Relaxed structures: Ti2ZnSi

Films of Ti2ZnSi with (110) faces were cut to different thicknesses. Each has the bulk's composition, and bare surfaces. Indices refer to the conventional cell of the ordered crystal (Pmmm). The in-plane lattice was held at the bulk's, and all atoms relaxed.

The (110) surface of Ti2ZnSi (Pmmm), 4.5 Å film, relaxed in PBEsol (GPAW):
8
Lattice="5.4576 0 0 0 4.7212 0 0 0 15.2328" pbc="T T F"
Si 2.729 3.508 6.151
Zn 0 3.508 6.321
Ti 1.469 1.147 6.682
Ti 3.989 1.147 6.682
Ti 1.469 3.508 8.551
Ti 3.989 3.508 8.551
Zn 0 1.147 8.911
Si 2.729 1.147 9.082

The (110) surface of Ti2ZnSi (Pmmm), 6.7 Å film, relaxed in PBEsol (GPAW):
12
Lattice="5.4576 0 0 0 4.7212 0 0 0 17.4656" pbc="T T F"
Si 2.729 3.193 6.392
Zn 0 3.153 6.475
Ti 1.415 0.83 6.553
Ti 4.043 0.83 6.553
Zn 0 1.529 8.733
Si 2.729 1.529 8.733
Ti 1.385 3.89 8.733
Ti 4.073 3.89 8.733
Ti 1.415 2.229 10.912
Ti 4.043 2.229 10.912
Zn 0 4.627 10.991
Si 2.729 4.587 11.073

The (110) surface of Ti2ZnSi (Pmmm), 8.9 Å film, relaxed in PBEsol (GPAW):
16
Lattice="5.4576 0 0 0 4.7212 0 0 0 19.6983" pbc="T T F"
Si 2.729 3.507 6.177
Zn 0 3.435 6.323
Ti 1.445 1.119 6.599
Ti 4.013 1.119 6.599
Ti 1.389 3.836 8.635
Ti 4.068 3.836 8.635
Zn 0 1.508 8.837
Si 2.729 1.488 8.868
Si 2.729 4.696 10.831
Zn 0 4.675 10.862
Ti 1.389 2.348 11.063
Ti 4.068 2.348 11.063
Ti 1.445 0.344 13.099
Ti 4.013 0.344 13.099
Zn 0 2.749 13.375
Si 2.729 2.677 13.521
